Relaxed structures: CsF

A uniaxial stress strained CsF along [001]. Positive strain is tensile. The atoms and the rest of the lattice relaxed, so that the only stress is the imposed one.

CsF (Fm-3m), relaxed in WC (ABINIT):
{"group": "Fm-3m", "cell": {"a": 5.974}, "sites": [["Cs", "4a", 0, 0, 0], ["F", "4b", 0, 0, 0.5]]}

CsF (Fm-3m), relaxed in rSCAN (GPAW):
{"group": "Fm-3m", "cell": {"a": 6.007}, "sites": [["Cs", "4a", 0, 0, 0], ["F", "4b", 0, 0, 0.5]]}

CsF (Fm-3m), -0.8% uniaxial strain along [001], relaxed in r2SCAN (VASP):
{"group": "I4/mmm", "cell": {"a": 4.26, "c": 5.966}, "sites": [["Cs", "2a", 0, 0, 0], ["F", "2b", 0, 0, 0.5]]}

CsF (Fm-3m), -0.8% uniaxial strain along [001], relaxed in PBEsol (GPAW):
{"group": "I4/mmm", "cell": {"a": 4.223, "c": 5.914}, "sites": [["Cs", "2a", 0, 0, 0], ["F", "2b", 0, 0, 0.5]]}

CsF (Fm-3m), -0.8% uniaxial strain along [001], relaxed in rSCAN (GPAW):
{"group": "I4/mmm", "cell": {"a": 4.255, "c": 5.959}, "sites": [["Cs", "2a", 0, 0, 0], ["F", "2b", 0, 0, 0.5]]}

CsF (Fm-3m), -0.8% uniaxial strain along [001], relaxed in LDA (SIESTA):
{"group": "I4/mmm", "cell": {"a": 4.104, "c": 5.747}, "sites": [["Cs", "2a", 0, 0, 0], ["F", "2b", 0, 0, 0.5]]}

CsF (Fm-3m), +0.8% uniaxial strain along [001], relaxed in r2SCAN (VASP):
{"group": "I4/mmm", "cell": {"a": 4.246, "c": 6.062}, "sites": [["Cs", "2a", 0, 0, 0], ["F", "2b", 0, 0, 0.5]]}

CsF (Fm-3m), +0.8% uniaxial strain along [001], relaxed in PBEsol (GPAW):
{"group": "I4/mmm", "cell": {"a": 4.208, "c": 6.009}, "sites": [["Cs", "2a", 0, 0, 0], ["F", "2b", 0, 0, 0.5]]}

CsF (Fm-3m), +0.8% uniaxial strain along [001], relaxed in rSCAN (GPAW):
{"group": "I4/mmm", "cell": {"a": 4.242, "c": 6.055}, "sites": [["Cs", "2a", 0, 0, 0], ["F", "2b", 0, 0, 0.5]]}

CsF (Fm-3m), +0.8% uniaxial strain along [001], relaxed in LDA (SIESTA):
{"group": "I4/mmm", "cell": {"a": 4.089, "c": 5.839}, "sites": [["Cs", "2a", 0, 0, 0], ["F", "2b", 0, 0, 0.5]]}

CsF (Fm-3m), +1.6% uniaxial strain along [001], relaxed in r2SCAN (VASP):
{"group": "I4/mmm", "cell": {"a": 4.24, "c": 6.11}, "sites": [["Cs", "2a", 0, 0, 0], ["F", "2b", 0, 0, 0.5]]}

CsF (Fm-3m), +1.6% uniaxial strain along [001], relaxed in PBEsol (GPAW):
{"group": "I4/mmm", "cell": {"a": 4.201, "c": 6.057}, "sites": [["Cs", "2a", 0, 0, 0], ["F", "2b", 0, 0, 0.5]]}

CsF (Fm-3m), +1.6% uniaxial strain along [001], relaxed in WC (ABINIT):
{"group": "I4/mmm", "cell": {"a": 4.212, "c": 6.069}, "sites": [["Cs", "2a", 0, 0, 0], ["F", "2b", 0, 0, 0.5]]}

CsF (Fm-3m), +1.6% uniaxial strain along [001], relaxed in rSCAN (GPAW):
{"group": "I4/mmm", "cell": {"a": 4.235, "c": 6.104}, "sites": [["Cs", "2a", 0, 0, 0], ["F", "2b", 0, 0, 0.5]]}

CsF (Fm-3m), +1.6% uniaxial strain along [001], relaxed in LDA (SIESTA):
{"group": "I4/mmm", "cell": {"a": 4.082, "c": 5.886}, "sites": [["Cs", "2a", 0, 0, 0], ["F", "2b", 0, 0, 0.5]]}

CsF (Fm-3m), +1.6% uniaxial strain along [001], other dimensions held, relaxed in r2SCAN (VASP):
{"group": "I4/mmm", "cell": {"a": 4.252, "c": 6.11}, "sites": [["Cs", "2a", 0, 0, 0], ["F", "2b", 0, 0, 0.5]]}

CsF (Fm-3m), +1.6% uniaxial strain along [001], other dimensions held, relaxed in PBEsol (GPAW):
{"group": "I4/mmm", "cell": {"a": 4.215, "c": 6.057}, "sites": [["Cs", "2a", 0, 0, 0], ["F", "2b", 0, 0, 0.5]]}

CsF (Fm-3m), +1.6% uniaxial strain along [001], other dimensions held, relaxed in rSCAN (GPAW):
{"group": "I4/mmm", "cell": {"a": 4.248, "c": 6.104}, "sites": [["Cs", "2a", 0, 0, 0], ["F", "2b", 0, 0, 0.5]]}

CsF (Fm-3m), +1.6% uniaxial strain along [001], other dimensions held, relaxed in LDA (SIESTA):
{"group": "I4/mmm", "cell": {"a": 4.096, "c": 5.886}, "sites": [["Cs", "2a", 0, 0, 0], ["F", "2b", 0, 0, 0.5]]}
